Relaxed structures: Cd2Hg2S3Se

One point defect at a time was put into Cd2Hg2S3Se: Se-on-S antisite (site 2 of 3); Se vacancy; Cd vacancy (next to 1 S and 3 Se). The perfect cell has 32 atoms. Its lattice was held, and the atoms relaxed.

A neutral Se-on-S antisite (site 2 of 3) in Cd2Hg2S3Se (R3m), 32-atom cell, relaxed in PBE:
{"group": "R3m", "cell": {"a": 8.528, "c": 41.693}, "sites": [["Cd", "3a", 0, 0, 0.0025], ["Cd", "3a", 0, 0, 0.4991], ["Cd", "9b", 0.1669, 0.3339, 0.3355], ["Cd", "9b", 0.1713, 0.3426, 0.833], ["Hg", "3a", 0, 0, 0.2485], ["Hg", "3a", 0, 0, 0.749], ["Hg", "9b", 0.0002, 0.5001, 0.7508], ["Hg", "9b", 0.1667, 0.3335, 0.5808], ["S", "3a", 0, 0, 0.0639], ["S", "3a", 0, 0, 0.5607], ["S", "9b", 0.0018, 0.5009, 0.0635], ["S", "9b", 0.1671, 0.3342, 0.1464], ["S", "9b", 0.1675, 0.3349, 0.8945], ["Se", "3a", 0, 0, 0.3127], ["Se", "3a", 0, 0, 0.8132], ["Se", "9b", 0.1668, 0.3337, 0.6456]]}

A neutral Se vacancy in Cd2Hg2S3Se (R3m), 32-atom cell, relaxed in PBE:
{"group": "R3m", "cell": {"a": 8.528, "c": 41.693}, "sites": [["Cd", "3a", 0, 0, 0.0031], ["Cd", "3a", 0, 0, 0.4995], ["Cd", "9b", 0.1691, 0.3383, 0.8335], ["Cd", "9b", 0.1863, 0.3725, 0.3353], ["Hg", "3a", 0, 0, 0.2906], ["Hg", "3a", 0, 0, 0.7523], ["Hg", "9b", 0.0009, 0.5004, 0.751], ["Hg", "9b", 0.1784, 0.3569, 0.5702], ["S", "3a", 0, 0, 0.0638], ["S", "3a", 0, 0, 0.5603], ["S", "3a", 0, 0, 0.8135], ["S", "9b", 0.0016, 0.5008, 0.0623], ["S", "9b", 0.1671, 0.3341, 0.1457], ["S", "9b", 0.1792, 0.3584, 0.8949], ["Se", "9b", 0.1709, 0.3418, 0.642]]}

A neutral Cd vacancy (next to 1 S and 3 Se) in Cd2Hg2S3Se (R3m), 32-atom cell, relaxed in PBE:
{"group": "R3m", "cell": {"a": 8.528, "c": 41.693}, "sites": [["Cd", "3a", 0, 0, 0.4987], ["Cd", "9b", 0.0013, 0.5007, 0.4989], ["Cd", "9b", 0.1705, 0.3411, 0.3349], ["Hg", "3a", 0, 0, 0.2467], ["Hg", "3a", 0, 0, 0.7491], ["Hg", "9b", 0.0026, 0.5013, 0.2512], ["Hg", "9b", 0.018, 0.509, 0.7499], ["S", "3a", 0, 0, 0.059], ["S", "3a", 0, 0, 0.5613], ["S", "3a", 0, 0, 0.8123], ["S", "9b", 0.0001, 0.5001, 0.8128], ["S", "9b", 0.0026, 0.5013, 0.5609], ["S", "9b", 0.0028, 0.5014, 0.0634], ["Se", "3a", 0, 0, 0.312], ["Se", "9b", 0.1784, 0.3567, 0.6476]]}
